Relaxed structures: Ta2O5

In Ta2O5, one O atom in 20 (site 2 of 3) was replaced by N or F. All runs used one cell of 28 atoms, in which the atoms and the lattice relaxed.

Ta2O5 (C2/m), relaxed in PBEsol (Quantum ESPRESSO):
{"group": "C2/m", "cell": {"a": 8.523, "b": 6.739, "c": 5.74, "beta": 130.92}, "sites": [["O", "2d", 0, 0.5, 0.5], ["O", "4e", 0.25, 0.25, 0], ["O", "4i", 0.0897, 0, 0.2821], ["Ta", "4i", 0.2186, 0, 0.1187]]}

N substituting for O (site 2 of 3) in Ta2O5 (C2/m), 1 in 20, spin-polarized, relaxed in PBEsol (Quantum ESPRESSO):
28
Lattice="-8.5943 -0.0425 -0.2144 -0.6918 0.121 -8.7056 -3.9849 -6.8121 4.3388" pbc="T T T"
Ta -7.895 -0.005 -8.402
O -1.025 0.044 -7.51
O -6.992 0.003 -6.685
O -8.625 -3.48 -5.713
O -4.277 -0.143 -5.692
Ta -10.349 -3.473 -5.035
Ta -6.038 -0.129 -5.048
O -11.115 -5.145 -4.549
O -6.805 -1.783 -4.48
O -6.817 -5.124 -4.442
O -2.508 -1.75 -4.387
Ta -7.544 -3.443 -3.945
Ta -3.243 -0.043 -3.941
O -9.289 -3.437 -3.289
O -4.98 0.013 -3.274
O -6.625 -3.464 -2.27
O -2.333 -0.093 -2.247
O -8.264 -0.162 -1.443
O -3.978 -3.57 -1.244
Ta -5.715 -3.514 -0.576
Ta -1.414 -0.114 -0.573
N -10.769 -5.206 -0.197
O -6.472 -5.184 -0.089
O -6.45 -1.807 -0.131
O -2.153 -1.774 -0.038
Ta -2.92 -3.428 0.53
O -4.681 -3.414 1.174
O -10.56 -3.602 1.953

F substituting for O (site 2 of 3) in Ta2O5 (C2/m), 1 in 20, relaxed in PBEsol (Quantum ESPRESSO):
28
Lattice="-8.4215 0.0187 -0.4262 -0.9 0.0949 -8.494 -3.7466 -6.9082 4.1033" pbc="T T T"
Ta -7.936 0.017 -8.357
O -1.247 0.005 -7.27
O -7.049 0.046 -6.638
O -8.517 -3.493 -5.86
O -4.307 -0.22 -5.747
Ta -10.249 -3.486 -5.2
Ta -5.994 -0.16 -5.075
O -10.966 -5.189 -4.727
O -6.592 -1.868 -4.637
O -6.755 -5.198 -4.514
O -2.554 -1.793 -4.354
Ta -7.451 -3.494 -4.09
Ta -3.23 -0.057 -3.903
O -9.185 -3.44 -3.422
O -6.526 -3.488 -2.404
O -2.338 -0.095 -2.232
O -8.101 -0.125 -1.641
O -3.866 -3.679 -1.317
Ta -5.634 -3.526 -0.733
F -10.516 -5.236 -0.48
Ta -1.413 -0.089 -0.546
O -6.305 -5.246 -0.267
O -6.31 -1.79 -0.282
O -2.272 -1.715 0
Ta -2.87 -3.423 0.438
O -8.745 -6.812 0.784
O -4.557 -3.363 1.111
O -10.237 -3.61 1.576
